Relaxed structures: Sc3InN4

A uniaxial stress strained Sc3InN4 along [100]. Positive strain is tensile. Indices refer to the conventional cell of the ordered crystal (P4/mmm). On the cubic axes of the simpler crystal in which Sc and In aren't told apart, [100] is of the type <110>. The atoms and the rest of the lattice relaxed, so that the only stress is the imposed one.

Sc3InN4 (P4/mmm), -2% uniaxial strain along [100], relaxed in PBEsol (VASP):
{"group": "Pmmm", "cell": {"a": 3.127, "b": 3.2, "c": 9.14}, "sites": [["In", "1f", 0.5, 0.5, 0], ["N", "1a", 0, 0, 0], ["N", "1c", 0, 0, 0.5], ["N", "2t", 0.5, 0.5, 0.2589], ["Sc", "1h", 0.5, 0.5, 0.5], ["Sc", "2q", 0, 0, 0.2544]]}

Sc3InN4 (P4/mmm), -1% uniaxial strain along [100], relaxed in PBEsol (VASP):
{"group": "Pmmm", "cell": {"a": 3.159, "b": 3.195, "c": 9.115}, "sites": [["In", "1f", 0.5, 0.5, 0], ["N", "1a", 0, 0, 0], ["N", "1c", 0, 0, 0.5], ["N", "2t", 0.5, 0.5, 0.2588], ["Sc", "1h", 0.5, 0.5, 0.5], ["Sc", "2q", 0, 0, 0.2542]]}

Sc3InN4 (P4/mmm), +1% uniaxial strain along [100], relaxed in PBEsol (VASP):
{"group": "Pmmm", "cell": {"a": 3.187, "b": 3.223, "c": 9.062}, "sites": [["In", "1f", 0.5, 0.5, 0], ["N", "1a", 0, 0, 0], ["N", "1c", 0, 0, 0.5], ["N", "2t", 0.5, 0.5, 0.2584], ["Sc", "1h", 0.5, 0.5, 0.5], ["Sc", "2q", 0, 0, 0.2538]]}

Sc3InN4 (P4/mmm), +2% uniaxial strain along [100], relaxed in PBEsol (VASP):
{"group": "Pmmm", "cell": {"a": 3.184, "b": 3.255, "c": 9.034}, "sites": [["In", "1f", 0.5, 0.5, 0], ["N", "1a", 0, 0, 0], ["N", "1c", 0, 0, 0.5], ["N", "2t", 0.5, 0.5, 0.2583], ["Sc", "1h", 0.5, 0.5, 0.5], ["Sc", "2q", 0, 0, 0.2536]]}

Sc3InN4 (P4/mmm), +2% uniaxial strain along [100], other dimensions held, relaxed in PBEsol (VASP):
{"group": "Pmmm", "cell": {"a": 3.191, "b": 3.255, "c": 9.089}, "sites": [["In", "1f", 0.5, 0.5, 0], ["N", "1a", 0, 0, 0], ["N", "1c", 0, 0, 0.5], ["N", "2t", 0.5, 0.5, 0.2585], ["Sc", "1h", 0.5, 0.5, 0.5], ["Sc", "2q", 0, 0, 0.254]]}
